Computed properties of ScInAu2O6 (P2/m)

This crystal was derived from ScAuO3 (Cmmm) by replacing 50% of the Sc by Ga in an ordered pattern, then replacing Ga by In.

How was it computed?
We optimised the atoms and lattice with plane-wave r2SCAN in our DFT code, keeping the symmetry. We then ran G0W0@HSE06 (VASP) on the result. For comparison we relaxed it with PBEsol (our DFT code).

Computing times, on virtual CPUs of a shared AMD EPYC server
Method | k-points | One run
r2SCAN (our DFT code) | 5×4×9 | 72 s on 1 CPU
PBEsol (our DFT code) | 5×4×9 | 34 s on 1 CPU
r2SCAN+rVV10 (VASP) | 5×4×9 | not given
rMS-RPBEl (VASP) | 5×4×9 | not given
HSE06 (our DFT code) | 3×3×5 | 63 s on 1 CPU
HISS+SOC (our DFT code) | 3×3×5 | 5.1 min on 4 CPUs
G0W0@HSE06 (VASP) | 2×2×5 | not given
evGW0@r2SCAN (VASP) | 2×2×5 | not given
One run is the wall time to compute the 10-atom cell from scratch, at fixed geometry with those k-points, plus any analysis of its bands, orbitals and charges, which differs between methods.

The G0W0@HSE06 gap is rough, as its basis and k-mesh aren't fully converged.

What does the calculation predict?
Property | r2SCAN | G0W0@HSE06 | PBEsol
Band gap (eV) | 0.89 | 2.75 | 0.63
Formation energy (eV/atom) | −1.472 | n/a | −1.353
Volume per atom (Å³) | 13.09 | n/a | 12.97
Bulk modulus (GPa) | n/a | n/a | 149
Harmonic-mean electron mass (m_e) | 2.975 | n/a | 2.593
Shear modulus (GPa) | n/a | n/a | 51

In r2SCAN the gap is indirect; the valence edge is mainly O p and Au d; the conduction edge is mainly Au d and O p. The self-consistent evGW0@r2SCAN in the program VASP gives a band gap of 2.41 eV.

What is known of its stability?
At 0 K, r2SCAN finds no imaginary vibration at the zone centre.

Where are the atoms?
The crystal is monoclinic (P2/m). Its primitive cell in extended XYZ format, in Å:
10
Lattice="4.0393 -5.0785 0 4.0445 5.0837 0 0 0 3.1867" pbc="T T T"
O 3.977 -3.767 1.593
O 4.107 3.772 1.593
O 5.517 -1.304 0
O 2.567 1.309 0
O 5.335 1.484 0
O 2.749 -1.478 0
In 2.022 2.542 1.593
Sc 2.02 -2.539 1.593
Au 0 0 0
Au 4.042 0.003 0

Sc has 6 O at 2.05 to 2.31 Å; In has 6 O at 2.09 to 2.42 Å; Au has 4 O at 1.97 to 2.06 Å.